Relaxed structures: Zn4SSeTe2

Superlattices of Zn4SSeTe2 and Cd4SSeTe2 were built with (001) interfaces. Each has n planes of Zn and then n of Cd, and n was varied. Each stands free: its atoms and lattice relaxed, so the two kinds of layer share one in-plane lattice. The two pure crystals are given unstrained, in the same structure.

Zn4SSeTe2 (I-4), relaxed in HSE06 (VASP):
{"group": "I-4", "cell": {"a": 5.852, "c": 11.674}, "sites": [["S", "2d", 0, 0.5, 0.75], ["Se", "2b", 0, 0, 0.5], ["Te", "2a", 0, 0, 0], ["Te", "2c", 0, 0.5, 0.25], ["Zn", "8g", 0.2184, 0.2584, 0.6281]]}

Zn2Cd2SSeTe2 (C2), 1 + 1 superlattice, relaxed in PBEsol (GPAW):
{"group": "C2", "cell": {"a": 8.417, "b": 12.055, "c": 5.953, "beta": 134.78}, "sites": [["Cd", "4c", 0.2426, 0.1282, 0.9629], ["S", "2b", 0, 0.2619, 0.5], ["Se", "2a", 0, 0.488, 0], ["Te", "2a", 0, 0.9898, 0], ["Te", "2b", 0, 0.7598, 0.5], ["Zn", "4c", 0.2187, 0.3721, 0.4777]]}

Zn2Cd2SSeTe2 (C2), 1 + 1 superlattice, relaxed in r2SCAN (VASP):
{"group": "C2", "cell": {"a": 8.49, "b": 12.208, "c": 6.003, "beta": 134.73}, "sites": [["Cd", "4c", 0.243, 0.1281, 0.9626], ["S", "2b", 0, 0.2628, 0.5], ["Se", "2a", 0, 0.4871, 0], ["Te", "2a", 0, 0.9896, 0], ["Te", "2b", 0, 0.7598, 0.5], ["Zn", "4c", 0.2183, 0.3722, 0.4776]]}

Zn2Cd2SSeTe2 (P-4), 2 + 2 superlattice, relaxed in PBEsol (GPAW):
{"group": "P-4", "cell": {"a": 5.965, "c": 12.054}, "sites": [["Cd", "4h", 0.2205, 0.2574, 0.6382], ["S", "2g", 0, 0.5, 0.7721], ["Se", "1b", 0, 0, 0.5], ["Se", "1c", 0.5, 0.5, 0], ["Te", "1a", 0, 0, 0], ["Te", "1d", 0.5, 0.5, 0.5], ["Te", "2g", 0, 0.5, 0.2296], ["Zn", "4h", 0.2407, 0.7187, 0.8821]]}

Zn2Cd2SSeTe2 (P-4), 2 + 2 superlattice, relaxed in r2SCAN (VASP):
{"group": "P-4", "cell": {"a": 6.022, "c": 12.19}, "sites": [["Cd", "4h", 0.2198, 0.2574, 0.6387], ["S", "2g", 0, 0.5, 0.7738], ["Se", "1b", 0, 0, 0.5], ["Se", "1c", 0.5, 0.5, 0], ["Te", "1a", 0, 0, 0], ["Te", "1d", 0.5, 0.5, 0.5], ["Te", "2g", 0, 0.5, 0.2292], ["Zn", "4h", 0.2409, 0.7185, 0.8827]]}
